Orthorhombic Sr2CoF6 from first principles

The starting structure is that of Sr2CuF6 (Cmce), with Cu replaced by Co.

VASP relaxed the atoms and the lattice in PBE+U, with PBE PAW potentials (F, Co, Sr_sv), a 520 eV cutoff, Gaussian smearing of 0.05 eV, U = 3.32 eV on Co d and 4×4×4 k-points along the computed cell's own vectors. r2SCAN was run once at that geometry, with no U, from the same starting spins. The spins are collinear and spin–orbit coupling is left out, so no moment has an orbital part. An atom's moment is the part within a sphere round it, so the atoms' moments needn't add up to the cell's. In a test, such moments on V to Ni lay typically 0.2 to 0.4 μB from measured ordered moments. In a test, a search of spin orders like the one below ended with antiparallel spins for three in four known antiferromagnets, and with parallel ones for seven in eight ferromagnets.

Computing times, on virtual CPUs of a shared server
Method | k-points | Work | Runs | Total CPU time
PBE+U (VASP) | 4×4×4 | 1 cell of 18 atoms, relaxed | 3 | 3.3 h
r2SCAN (VASP) | 4×4×4 | 1 cell of 18 atoms, fixed geometry | 1 | 2.4 h
A total includes any relaxation, mostly from another method's geometry, and further runs for band edges, spin states, other properties or references, whose cells and meshes can differ.

The PBE+U formation energy is against the pure elements, each relaxed by the same method but with no U on Co. It includes the fitted corrections of Wang et al. (2021) that the Materials Project uses: −0.462 eV for each F and −1.638 eV for each Co. In a test on known compounds, such values lay typically 0.05 eV per atom from measured enthalpies, and over 0.18 in one case of ten. It doesn't show whether the crystal is stable against other compounds.

The crystal is orthorhombic, Cmce (No. 64), with a = 16.853 Å, b = 5.779 Å, c = 5.775 Å. These and the sites are of the conventional cell, and the computed one has 18 atoms.

Element | Site | Position | Spin moment in PBE+U (μB) | Spin moment in r2SCAN (μB)
F | 16g | 0.0806, 0.3247, 0.1758 | 0.04 | 0.05
F | 8e | 1/4, 0.2432, 1/4 | 0.00 | 0.00
Co | 4b | 0, 0, 1/2 | 2.78 | 2.74
Sr | 8d | 0.1626, 0, 0 | 0.00 | 0.00

Property | Method and value
Net spin moment of the 18-atom cell | PBE+U gives 6.00 μB, r2SCAN gives 6.00 μB
Formation energy | PBE+U gives −3.581 eV/atom
Volume | PBE+U gives 15.62 Å³ per atom

In PBE+U the state given has parallel spins, and a gap at the computed k-points. Its spins started with sizes of 4 μB on Co. The crystal was first relaxed from a start with parallel spins, and one other pattern of signs was then tried at that geometry. The first state is the one given. The other had antiparallel spins that cancel, and lay within 1 meV per atom of Co of it, above or below. So small a difference leaves the true order open. The relaxation kept the symmetry of the atoms and their starting spins. Any distortions of under 0.02 Å were then averaged out.